Relaxed structures: Cu2ZnGeTe4

In Cu2ZnGeTe4, one Ge atom in 5 was replaced by Al or Ga. All runs used one cell of 40 atoms, in which the atoms and the lattice relaxed.

Al substituting for Ge in Cu2ZnGeTe4 (I-42m), 1 in 5, relaxed in r2SCAN:
{"group": "I-4", "cell": {"a": 13.456, "c": 11.981}, "sites": [["Al", "2b", 0, 0, 0.5], ["Cu", "2c", 0, 0.5, 0.25], ["Cu", "2d", 0, 0.5, 0.75], ["Cu", "8g", 0.0997, 0.799, 0.7504], ["Cu", "8g", 0.1008, 0.8005, 0.2495], ["Ge", "8g", 0.1005, 0.2998, 0.0003], ["Te", "8g", 0.049, 0.6498, 0.8689], ["Te", "8g", 0.0493, 0.1488, 0.6313], ["Te", "8g", 0.0504, 0.1506, 0.1332], ["Te", "8g", 0.0513, 0.6501, 0.3669], ["Te", "8g", 0.2495, 0.75, 0.6318], ["Zn", "2a", 0, 0, 0], ["Zn", "8g", 0.0988, 0.2985, 0.5014]]}

Al substituting for Ge in Cu2ZnGeTe4 (I-42m), 1 in 5, relaxed in PBEsol:
{"group": "I-4", "cell": {"a": 13.367, "c": 11.86}, "sites": [["Al", "2b", 0, 0, 0.5], ["Cu", "2c", 0, 0.5, 0.25], ["Cu", "2d", 0, 0.5, 0.75], ["Cu", "8g", 0.0996, 0.7989, 0.7506], ["Cu", "8g", 0.1009, 0.8006, 0.2494], ["Ge", "8g", 0.1006, 0.2997, 0.0004], ["Te", "8g", 0.0494, 0.1495, 0.6324], ["Te", "8g", 0.0499, 0.6494, 0.8677], ["Te", "8g", 0.0502, 0.1497, 0.1345], ["Te", "8g", 0.0506, 0.6504, 0.3655], ["Te", "8g", 0.2491, 0.2497, 0.3669], ["Zn", "2a", 0, 0, 0], ["Zn", "8g", 0.0988, 0.2987, 0.5011]]}

Ga substituting for Ge in Cu2ZnGeTe4 (I-42m), 1 in 5, relaxed in r2SCAN:
{"group": "I-4", "cell": {"a": 13.454, "c": 11.979}, "sites": [["Cu", "2c", 0, 0.5, 0.25], ["Cu", "2d", 0, 0.5, 0.75], ["Cu", "8g", 0.0994, 0.7992, 0.7503], ["Cu", "8g", 0.101, 0.8006, 0.2497], ["Ga", "2b", 0, 0, 0.5], ["Ge", "8g", 0.1006, 0.2998, 0.0003], ["Te", "8g", 0.049, 0.6498, 0.8688], ["Te", "8g", 0.0494, 0.1489, 0.6318], ["Te", "8g", 0.0504, 0.1507, 0.1332], ["Te", "8g", 0.0512, 0.6501, 0.367], ["Te", "8g", 0.2493, 0.7501, 0.6318], ["Zn", "2a", 0, 0, 0], ["Zn", "8g", 0.0988, 0.2983, 0.5017]]}

Ga substituting for Ge in Cu2ZnGeTe4 (I-42m), 1 in 5, relaxed in PBEsol:
{"group": "I-4", "cell": {"a": 13.365, "c": 11.856}, "sites": [["Cu", "2c", 0, 0.5, 0.25], ["Cu", "2d", 0, 0.5, 0.75], ["Cu", "8g", 0.0994, 0.7991, 0.7504], ["Cu", "8g", 0.101, 0.8006, 0.2496], ["Ga", "2b", 0, 0, 0.5], ["Ge", "8g", 0.1006, 0.2996, 0.0004], ["Te", "8g", 0.0495, 0.1494, 0.6328], ["Te", "8g", 0.0498, 0.6495, 0.8676], ["Te", "8g", 0.0501, 0.1498, 0.1346], ["Te", "8g", 0.0505, 0.6504, 0.3657], ["Te", "8g", 0.249, 0.2496, 0.3668], ["Zn", "2a", 0, 0, 0], ["Zn", "8g", 0.0988, 0.2985, 0.5014]]}
